Relaxed structures: Ti6PdAu

In Ti6PdAu, one Pd atom in 4 was replaced by Cu or Zn. All runs used one cell of 32 atoms, in which the atoms and the lattice relaxed.

Ti6PdAu (Pm-3), relaxed in PBEsol:
{"group": "Pm-3", "cell": {"a": 5.019}, "sites": [["Au", "1b", 0.5, 0.5, 0.5], ["Pd", "1a", 0, 0, 0], ["Ti", "6g", 0, 0.2481, 0.5]]}

Ti6PdAu (Pm-3), relaxed in r2SCAN+SOC:
{"group": "Pm-3", "cell": {"a": 5.059}, "sites": [["Au", "1b", 0.5, 0.5, 0.5], ["Pd", "1a", 0, 0, 0], ["Ti", "6g", 0, 0.2484, 0.5]]}

Ti6PdAu (Pm-3), relaxed in HSE06:
{"group": "Pm-3", "cell": {"a": 5.054}, "sites": [["Au", "1b", 0.5, 0.5, 0.5], ["Pd", "1a", 0, 0, 0], ["Ti", "6g", 0, 0.2477, 0.5]]}

Cu substituting for Pd in Ti6PdAu (Pm-3), 1 in 4, relaxed in r2SCAN:
{"group": "Im-3", "cell": {"a": 10.112}, "sites": [["Au", "8c", 0.25, 0.25, 0.25], ["Cu", "2a", 0, 0, 0], ["Pd", "6b", 0, 0, 0.5], ["Ti", "24g", 0, 0.1228, 0.2496], ["Ti", "24g", 0, 0.3751, 0.2509]]}

Cu substituting for Pd in Ti6PdAu (Pm-3), 1 in 4, relaxed in PBEsol:
{"group": "Im-3", "cell": {"a": 10.023}, "sites": [["Au", "8c", 0.25, 0.25, 0.25], ["Cu", "2a", 0, 0, 0], ["Pd", "6b", 0, 0, 0.5], ["Ti", "24g", 0, 0.1228, 0.2497], ["Ti", "24g", 0, 0.3752, 0.2506]]}

Cu substituting for Pd in Ti6PdAu (Pm-3), 1 in 4, relaxed in r2SCAN+SOC:
{"group": "Im-3", "cell": {"a": 10.103}, "sites": [["Au", "8c", 0.25, 0.25, 0.25], ["Cu", "2a", 0, 0, 0], ["Pd", "6b", 0, 0, 0.5], ["Ti", "24g", 0, 0.1228, 0.2497], ["Ti", "24g", 0, 0.375, 0.2509]]}

Cu substituting for Pd in Ti6PdAu (Pm-3), 1 in 4, relaxed in HSE06:
{"group": "Im-3", "cell": {"a": 10.098}, "sites": [["Au", "8c", 0.25, 0.25, 0.25], ["Cu", "2a", 0, 0, 0], ["Pd", "6b", 0, 0, 0.5], ["Ti", "24g", 0, 0.1221, 0.2506], ["Ti", "24g", 0, 0.3744, 0.252]]}

Zn substituting for Pd in Ti6PdAu (Pm-3), 1 in 4, relaxed in r2SCAN:
{"group": "Im-3", "cell": {"a": 10.128}, "sites": [["Au", "8c", 0.25, 0.25, 0.25], ["Pd", "6b", 0, 0, 0.5], ["Ti", "24g", 0, 0.1232, 0.2521], ["Ti", "24g", 0, 0.3746, 0.2514], ["Zn", "2a", 0, 0, 0]]}

Zn substituting for Pd in Ti6PdAu (Pm-3), 1 in 4, relaxed in PBEsol:
{"group": "Im-3", "cell": {"a": 10.039}, "sites": [["Au", "8c", 0.25, 0.25, 0.25], ["Pd", "6b", 0, 0, 0.5], ["Ti", "24g", 0, 0.1232, 0.2522], ["Ti", "24g", 0, 0.3748, 0.251], ["Zn", "2a", 0, 0, 0]]}

Zn substituting for Pd in Ti6PdAu (Pm-3), 1 in 4, relaxed in r2SCAN+SOC:
{"group": "Im-3", "cell": {"a": 10.119}, "sites": [["Au", "8c", 0.25, 0.25, 0.25], ["Pd", "6b", 0, 0, 0.5], ["Ti", "24g", 0, 0.1232, 0.2521], ["Ti", "24g", 0, 0.3745, 0.2514], ["Zn", "2a", 0, 0, 0]]}

Zn substituting for Pd in Ti6PdAu (Pm-3), 1 in 4, relaxed in HSE06:
{"group": "Im-3", "cell": {"a": 10.114}, "sites": [["Au", "8c", 0.25, 0.25, 0.25], ["Pd", "6b", 0, 0, 0.5], ["Ti", "24g", 0, 0.1225, 0.2528], ["Ti", "24g", 0, 0.3738, 0.2527], ["Zn", "2a", 0, 0, 0]]}
